Relaxed structures: TaGe2

The crystal structure of TaGe2 was changed from P6222 to P4/nmm or AlB2 type. The composition was held, and the atoms and the lattice relaxed within each structure's symmetry.

TaGe2 (P6222), relaxed in vdW-DF3-opt2 (Quantum ESPRESSO):
{"group": "P6_222", "cell": {"a": 4.978, "c": 6.759}, "sites": [["Ge", "6i", 0.1646, 0.3291, 0], ["Ta", "3c", 0, 0.5, "2/3"]]}

TaGe2 (P6222), relaxed in rSCAN (GPAW):
{"group": "P6_222", "cell": {"a": 4.967, "c": 6.734}, "sites": [["Ge", "6i", 0.1636, 0.3272, 0], ["Ta", "3c", 0, 0.5, "2/3"]]}

TaGe2 (P4/nmm), relaxed in vdW-DF3-opt2 (Quantum ESPRESSO):
{"group": "P4/nmm", "origin": 2, "cell": {"a": 3.555, "c": 8.039}, "sites": [["Ge", "2a", 0.25, 0.75, 0], ["Ge", "2c", 0.25, 0.25, 0.397], ["Ta", "2c", 0.25, 0.25, 0.7419]]}

TaGe2 (P4/nmm), relaxed in rSCAN (GPAW):
{"group": "P4/nmm", "origin": 2, "cell": {"a": 3.544, "c": 8.057}, "sites": [["Ge", "2a", 0.25, 0.75, 0], ["Ge", "2c", 0.25, 0.25, 0.3996], ["Ta", "2c", 0.25, 0.25, 0.7426]]}
